TiHfCAs (P4/mmm)

TiHfCAs was modelled from TiHfCN (P4/mmm; itself made from HfTiN2 by substitution) by replacing N by As.

We optimised the atoms and lattice with plane-wave PBEsol, keeping the symmetry. For comparison we relaxed it with the machine-learned potential SevenNet-0.

Computing times, on virtual CPUs of a shared Intel Xeon (Granite Rapids) server
Method | k-points | One run
PBEsol | 13×13×9 | 36 s on 1 CPU
r2SCAN | 13×13×9 | 67 s on 1 CPU
SevenNet-0 | n/a | under 1 s on 1 CPU
One run is the wall time to compute the 4-atom cell from scratch, at fixed geometry with those k-points, plus any analysis of its bands, orbitals and charges, which differs between methods.

A machine-learned potential finds that this structure, once disturbed, distorts and gains at least 189 meV per atom. The formation energy's elemental references include diamond-cubic C. The plasma energy is the unscreened one, from the bands' slopes on the Fermi surface, which was sampled on a fine grid of its own, and not on the k-mesh. It is not the plasmon's energy, which is shifted by transitions between bands. Among metals that have been measured, Drude fits to optical data mostly come within 10% of such values for simple and noble metals. They are up to about 40% lower for transition metals and their compounds, and lower still for strongly correlated ones. The mean over directions is a root mean square. Spin-orbit coupling can matter with Hf: in tests on metals with 5d elements, it lowered the plasma energy by 5% typically and 17% at most. The product ρλ of resistivity and mean free path follows from the Fermi surface alone, which was sampled on a fine grid of its own, and not on the k-mesh. It assumes one mean free path λ for all electrons, and gives neither ρ nor λ by itself. The smaller it is, the less resistivity a thin film's or wire's surfaces add. As a guide to real films it is rough: among metals that have been measured, fits to resistivity against thickness match it for some, and are larger for most, at times tenfold. The mean over directions is a harmonic one. Spin-orbit coupling can matter with Hf: in tests on W and Pt, it raised ρλ by 10 to 25%.

{"space_group": "P4/mmm (No. 123)", "abc_angstrom": [3.546, 3.546, 4.769], "angles": [90, 90, 90], "sites": [["C", "1b", 0, 0, 0.5], ["As", "1c", 0.5, 0.5, 0], ["Ti", "1d", 0.5, 0.5, 0.5], ["Hf", "1a", 0, 0, 0]]}

At 0 K, PBEsol finds it unstable, with imaginary vibration at the zone centre (down to 146i cm⁻¹).

Property | PBEsol | SevenNet-0
Formation energy (eV/atom) | −0.379 | −0.399
Volume per atom (Å³) | 14.99 | 15.50
Drude plasma energy (mean over directions), in eV | 4.90 | n/a
Resistivity times mean free path, ρλ (mean over directions), in 10⁻¹⁶ Ω m² | 12.1 | n/a

It has no band gap in PBEsol, and the states at the Fermi level are mainly Ti d and Hf d.